Trigonal BaNi3Mn4O12 from first principles

The starting structure is that of SrMn7O12 (R-3), with the Mn on one of its sites replaced by Ni, and Sr replaced by Ba.

VASP relaxed the atoms and the lattice in PBE+U, with PBE PAW potentials (O, Mn_pv, Ni_pv, Ba_sv_GW), a 520 eV cutoff, Gaussian smearing of 0.05 eV, U = 3.9 eV on Mn d, U = 6.2 eV on Ni d and 4×4×4 k-points along the computed cell's own vectors. r2SCAN was run once at that geometry, with no U, from the same starting spins. The spins are collinear and spin–orbit coupling is left out, so no moment has an orbital part. An atom's moment is the part within a sphere round it, so the atoms' moments needn't add up to the cell's. In a test, such moments on V to Ni lay typically 0.2 to 0.4 μB from measured ordered moments. In a test, a search of spin orders like the one below ended with antiparallel spins for three in four known antiferromagnets, and with parallel ones for seven in eight ferromagnets.

Computing times, on virtual CPUs of a shared Intel Xeon server
Method | k-points | Work | Runs | Total CPU time
PBE+U (VASP) | 4×4×4 | 1 cell of 20 atoms, relaxed | 10 | 23 h
r2SCAN (VASP) | 4×4×4 | 1 cell of 20 atoms, fixed geometry | 1 | 42 min
A total includes any relaxation, mostly from another method's geometry, and further runs for band edges, spin states, other properties or references, whose cells and meshes can differ.

In a metal, r2SCAN tends to overstate moments. The PBE+U formation energy is against the pure elements, each relaxed by the same method but with no U on Mn or Ni. It includes the fitted corrections of Wang et al. (2021) that the Materials Project uses: −0.687 eV for each O, −1.668 eV for each Mn and −2.541 eV for each Ni. In a test on known compounds, such values lay typically 0.05 eV per atom from measured enthalpies, and over 0.18 in one case of ten. It doesn't show whether the crystal is stable against other compounds.

The crystal is trigonal, R-3 (No. 148, hexagonal axes), with a = 10.559 Å, c = 6.573 Å. These and the sites are of the conventional cell, and the computed one has 20 atoms.

Element | Site | Position | Spin moment in PBE+U (μB) | Spin moment in r2SCAN (μB)
O | 18f | 0.0460, 0.2777, 0.0892 | −0.20 | −0.05
O | 18f | 0.1573, 0.1453, 0.3342 | −0.12 | −0.01
Mn | 9e | 0, 1/2, 0 | 3.91 | 3.76
Mn | 3b | 0, 0, 1/2 | 3.27 | 3.04
Ni | 9d | 0, 1/2, 1/2 | 1.56 | 1.18
Ba | 3a | 0, 0, 0 | 0.00 | 0.00

Property | Method and value
Net spin moment of the 20-atom cell | PBE+U gives 18.00 μB, r2SCAN gives 18.00 μB
Formation energy | PBE+U gives −1.705 eV/atom
Volume | PBE+U gives 10.58 Å³ per atom

In PBE+U the state given has parallel spins, and no gap or one of under 0.1 eV. Its spins started with sizes of 5 μB on Mn and 3 μB on Ni. The crystal was first relaxed from a start with parallel spins, and two other patterns of signs were then tried at that geometry. The first state is the one given. The nearest other had antiparallel spins that don't cancel, with a net moment of 6.00 μB for this cell, and lay 72 meV per atom of Mn or Ni above it. An order that wasn't tried may lie lower. The relaxation kept the symmetry of the atoms and their starting spins. Any distortions of under 0.02 Å were then averaged out.